Monoclinic Ca3TbMn4O12 from first principles

The starting structure is Materials Project mp-1227679.

VASP relaxed the atoms and the lattice in PBE+U, with PBE PAW potentials (O, Ca_pv, Mn_pv, Tb_3), a 520 eV cutoff, Gaussian smearing of 0.05 eV, U = 3.9 eV on Mn d and 4×3×4 k-points along the computed cell's own vectors. r2SCAN was run once at that geometry, with no U, from the same starting spins. The spins are collinear and spin–orbit coupling is left out, so no moment has an orbital part. An atom's moment is the part within a sphere round it, so the atoms' moments needn't add up to the cell's. In a test, such moments on V to Ni lay typically 0.2 to 0.4 μB from measured ordered moments. In a test, a search of spin orders like the one below ended with antiparallel spins for three in four known antiferromagnets, and with parallel ones for seven in eight ferromagnets.

Computing times, on virtual CPUs of a shared Intel Xeon server
Method | k-points | Work | Runs | Total CPU time
PBE+U (VASP) | 4×3×4 | 1 cell of 20 atoms, relaxed | 5 | 87 min
r2SCAN (VASP) | 4×3×4 | 1 cell of 20 atoms, fixed geometry | 1 | 36 min
A total includes any relaxation, mostly from another method's geometry, and further runs for band edges, spin states, other properties or references, whose cells and meshes can differ.

The 4f electrons of Tb are frozen in the core, as in Tb³⁺, so no computed moment includes theirs. By Hund's rules the free ion has 9 μB, from spin and orbit together, and a crystal's field can lower that. In a metal, r2SCAN tends to overstate moments. The PBE+U formation energy is against the pure elements, each relaxed by the same method but with no U on Mn. It includes the fitted corrections of Wang et al. (2021) that the Materials Project uses: −0.687 eV for each O and −1.668 eV for each Mn. In a test on known compounds, such values lay typically 0.05 eV per atom from measured enthalpies, and over 0.18 in one case of ten. It doesn't show whether the crystal is stable against other compounds.

The crystal is monoclinic, Pm (No. 6), with a = 5.339 Å, b = 7.577 Å, c = 5.458 Å, β = 90.2°. These and the sites are of the conventional cell, and the computed one has 20 atoms.

Element | Site | Position | Spin moment in PBE+U, without the 4f electrons of Tb (μB) | Spin moment in r2SCAN, without the 4f electrons of Tb (μB)
O | 2c | 0.2140, 0.1995, 0.7847 | −0.08 | 0.00
O | 2c | 0.2965, 0.2034, 0.2953 | −0.07 | 0.00
O | 2c | 0.7959, 0.2927, 0.2063 | −0.07 | 0.01
O | 2c | 0.7015, 0.2857, 0.7036 | −0.07 | 0.00
O | 1a | 0.5817, 0, 0.9774 | −0.07 | 0.00
O | 1a | 0.9105, 0, 0.4787 | −0.07 | −0.01
O | 1b | 0.4160, 1/2, 0.0216 | −0.06 | 0.02
O | 1b | 0.0806, 1/2, 0.5261 | −0.07 | 0.01
Ca | 1a | 0.0107, 0, 0.0493 | 0.01 | 0.01
Ca | 1b | 0.5096, 1/2, 0.4528 | 0.01 | 0.01
Ca | 1b | 0.9878, 1/2, 0.9519 | 0.01 | 0.01
Mn | 2c | 0.9984, 0.2518, 0.4994 | 3.40 | 3.15
Mn | 2c | 0.5012, 0.2518, 0.0032 | 3.41 | 3.15
Tb | 1a | 0.4882, 0, 0.5574 | 0.03 | 0.02

Net spin moment of the 20-atom cell, without the 4f electrons of Tb: PBE+U gives 13.00 μB, r2SCAN gives 12.99 μB
Formation energy: PBE+U gives −2.662 eV/atom
Volume: PBE+U gives 11.04 Å³ per atom

In PBE+U the state given has parallel spins, and no gap or one of under 0.1 eV. Its spins started with sizes of 5 μB on Mn. The crystal was first relaxed from a start with parallel spins, and two other patterns of signs were then tried at that geometry. The first state is the one given. The nearest other had antiparallel spins that cancel, and lay 32 meV per atom of Mn above it. An order that wasn't tried may lie lower. The relaxation kept the symmetry of the atoms and their starting spins. Any distortions of under 0.02 Å were then averaged out.